Tetragonal Ta4Nb3W from first principles

This crystal was derived from Ta4Nb3V (P4/mmm) by replacing V by W.

Method
Our DFT code relaxed the cell in r2SCAN, with our DFT code's soft PAW datasets, plane waves to 500 eV, Gaussian smearing of 0.1 eV. A copy was also relaxed with PBEsol (our DFT code).

Computing times, on virtual CPUs of a shared AMD EPYC server
Method | k-points | One run
r2SCAN (our DFT code) | 11×11×3 | 54 s on 1 CPU
PBEsol (our DFT code) | 11×11×3 | 38 s on 1 CPU
r2SCAN+rVV10 (VASP) | 11×11×3 | not given
HSE06 (our DFT code) | 9×9×3 | 62 s on 6 CPUs
One run is the wall time to compute the 8-atom cell from scratch, at fixed geometry with those k-points, plus any analysis of its bands, orbitals and charges, which differs between methods.

The resistivity is only the part that phonons cause in a perfect, ordered crystal, by the Boltzmann equation with harmonic phonons and no thermal expansion. In tests, half of 74 compounds measured 1.1 to 2 times r2SCAN's value, or 1.2 to 2.1 times PBEsol's, in part from their defects. A quarter measured more, carbides often several times as much, and a few about a third less than was computed. Spin-orbit coupling is left out, and can matter with Ta or W: in tests with Ta, W, Re, Ir and Pt, leaving it out put the resistivity 4 to 36% low. The mean over directions is the inverse of the mean conductivity, and is near a polycrystal's value.

Properties
Property | r2SCAN | PBEsol
Formation energy (eV/atom) | −0.016 | −0.022
Volume per atom (Å³) | 17.70 | 17.30
Resistivity from phonons at 300 K (mean over directions), in μΩ cm | 17.2 | 15.0
Bulk modulus (GPa) | n/a | 210

It has no band gap in r2SCAN, and the states at the Fermi level are mainly Ta d and Nb d. It has none in HSE06 either.

Stability
At 0 K, r2SCAN finds no imaginary vibration in a supercell of 256 atoms.

Structure
The crystal is tetragonal (P4/mmm). Its primitive cell in extended XYZ format, in Å:
8
Lattice="3.2765 0 0 0 3.2765 0 0 0 13.193" pbc="T T T"
W 1.638 1.638 6.596
Nb 1.638 1.638 0
Nb 1.638 1.638 3.325
Nb 1.638 1.638 9.868
Ta 0 0 1.669
Ta 0 0 11.524
Ta 0 0 5.021
Ta 0 0 8.172